Relaxed structures: SnNi3S2Se2

One point defect at a time was put into SnNi3S2Se2: S vacancy; S-on-Sn antisite. The perfect cell has 32 atoms. Its lattice was held, and the atoms relaxed.

SnNi3S2Se2 (C2), relaxed in r2SCAN:
{"group": "C2", "cell": {"a": 11.905, "b": 5.354, "c": 5.401, "beta": 116.64}, "sites": [["Ni", "2a", 0, 0.0088, 0], ["Ni", "4c", 0.248, 0.4697, 0.2255], ["S", "4c", 0.1392, 0.1984, 0.9116], ["Se", "4c", 0.1381, 0.7566, 0.3598], ["Sn", "2b", 0, 0.4605, 0.5]]}

SnNi3S2Se2 (C2), relaxed in PBEsol:
{"group": "C2", "cell": {"a": 11.793, "b": 5.325, "c": 5.39, "beta": 117.04}, "sites": [["Ni", "2a", 0, 0.0145, 0], ["Ni", "4c", 0.2461, 0.4685, 0.2258], ["S", "4c", 0.1422, 0.1928, 0.9155], ["Se", "4c", 0.139, 0.761, 0.3574], ["Sn", "2b", 0, 0.4595, 0.5]]}

A neutral S vacancy in SnNi3S2Se2 (C2), 32-atom cell, relaxed in r2SCAN (doubtful: the result may have an error that comes from the set-up or the analysis):
31
Lattice="-2.4019 5.3536 4.8379 2.4019 5.3536 -4.8379 -9.5032 -5.3536 -4.789" pbc="T T T"
Se -4.167 1.181 -6.501
Ni -6.009 -0.139 -5.962
S -1.727 3.84 -5.352
S -7.639 1.099 -5.249
Ni -3.66 2.859 -4.942
Ni -9.452 -0.012 -4.766
S -5.44 -1.611 -4.44
S -5.397 3.761 -4.061
Ni -1.167 5.317 -3.841
Ni -7.164 2.555 -3.723
Ni -6.969 -2.956 -3.609
Se -2.824 1.491 -3.234
Se -8.838 4.082 -3.121
Se -8.658 -1.365 -3.001
Se -2.896 6.609 -3.01
Sn -4.776 -0.14 -2.507
Sn 1.183 7.852 -2.475
Se -0.79 4.158 -1.826
Se -6.778 1.366 -1.725
Sn -4.492 4.49 -1.391
Ni -2.394 2.622 -1.278
Ni -2.442 7.962 -1.198
Ni -8.259 -0.292 -0.872
S -9.97 0.996 -0.333
Ni -0.033 0.104 -0.113
Ni -6.103 2.537 0.112
S -1.898 1.214 0.302
S -1.793 6.493 0.276
Ni -3.494 5.448 1.032
Sn -1.234 7.768 2.438
Se -3.21 4.129 2.925

A neutral S vacancy in SnNi3S2Se2 (C2), 32-atom cell, relaxed in PBEsol (doubtful: the result may have an error that comes from the set-up or the analysis):
31
Lattice="-2.4048 5.3254 4.8233 2.4048 5.3254 -4.8233 -9.3877 -5.3254 -4.7115" pbc="T T T"
Se -4.11 1.196 -6.444
Ni -5.922 -0.146 -5.905
S -1.658 3.8 -5.276
S -7.535 1.057 -5.143
Ni -3.601 2.877 -4.907
Ni -9.363 -0.01 -4.678
S -5.337 -1.623 -4.428
S -5.346 3.718 -4.004
Ni -1.141 5.305 -3.812
Ni -6.866 -2.91 -3.555
Ni -7.106 2.525 -3.645
Se -2.753 1.511 -3.22
Se -8.748 4.067 -3.072
Se -2.865 6.575 -2.974
Se -8.517 -1.331 -2.932
Sn -4.702 -0.143 -2.468
Sn 1.2 7.802 -2.46
Se -0.826 4.148 -1.801
Se -6.693 1.395 -1.644
Sn -4.468 4.475 -1.409
Ni -2.435 2.627 -1.23
Ni -2.409 7.912 -1.166
Ni -8.121 -0.291 -0.821
S -9.812 0.973 -0.252
Ni -0.005 0.14 -0.131
Ni -5.926 2.611 0.126
S -1.883 1.188 0.284
S -1.842 6.401 0.27
Ni -3.528 5.322 1.004
Sn -1.267 7.695 2.441
Se -3.214 4.114 2.948

A neutral S-on-Sn antisite in SnNi3S2Se2 (C2), 32-atom cell, relaxed in r2SCAN:
32
Lattice="-2.4019 5.3536 4.8379 2.4019 5.3536 -4.8379 -9.5032 -5.3536 -4.789" pbc="T T T"
Se -4.18 1.422 -6.675
Ni -5.783 -0.164 -5.982
S -7.542 0.992 -5.326
S -1.739 3.744 -5.213
Ni -3.624 2.716 -4.831
Ni -9.533 -5.27 -4.714
S -5.512 3.636 -4.637
S -5.363 -1.61 -4.414
Ni -7.089 -2.809 -3.821
Ni -7.022 2.445 -3.786
Ni -1.318 5.19 -3.645
Se -8.722 -1.312 -3.152
Se -2.814 1.358 -3.07
Se -8.644 4.023 -3.104
Se -2.921 6.776 -2.952
Sn -4.752 -0.236 -2.395
S -4.752 5.557 -2.395
Sn 1.201 7.822 -2.419
Se -6.689 1.358 -1.72
Se -0.859 4.023 -1.685
Ni -8.377 -0.193 -1.161
Ni -2.481 2.445 -1.003
Ni -2.415 7.898 -0.968
S -10.055 1.045 -0.451
S -3.991 3.636 -0.152
Ni 0.03 5.438 -0.075
Ni -5.879 2.716 0.042
S -1.961 0.993 0.537
S -1.85 6.399 0.5
Ni -3.528 5.16 1.21
Sn -1.201 7.889 2.419
Se -3.183 4.042 3.201

A neutral S-on-Sn antisite in SnNi3S2Se2 (C2), 32-atom cell, relaxed in PBEsol:
32
Lattice="-2.4048 5.3254 4.8233 2.4048 5.3254 -4.8233 -9.3877 -5.3254 -4.7115" pbc="T T T"
Se -4.112 1.399 -6.596
Ni -5.698 -0.171 -5.912
S -7.418 0.98 -5.229
S -1.658 3.689 -5.154
Ni -3.544 2.715 -4.784
S -5.416 3.644 -4.543
S -5.324 -1.636 -4.381
Ni -7.019 -2.817 -3.748
Ni -6.934 2.45 -3.719
Ni -1.285 5.154 -3.623
Se -8.602 -1.286 -3.09
Se -8.529 4.017 -3.05
Se -2.747 1.378 -3.042
Se -2.871 6.724 -2.938
Sn -4.694 -0.241 -2.356
S -4.694 5.467 -2.356
Sn 1.202 7.783 -2.412
Se -6.641 1.378 -1.669
Se -0.859 4.017 -1.661
Ni -8.277 -0.179 -1.103
Ni -2.454 2.45 -0.993
Ni -2.368 7.834 -0.963
S -9.944 1.008 -0.373
S -3.972 3.644 -0.169
Ni 0.037 5.432 -0.075
Ni -0.037 0.107 0.075
Ni -5.844 2.715 0.072
S -1.969 0.98 0.517
S -1.849 6.334 0.485
Ni -3.515 5.146 1.215
Sn -1.202 7.841 2.412
Se -3.191 4.04 3.202
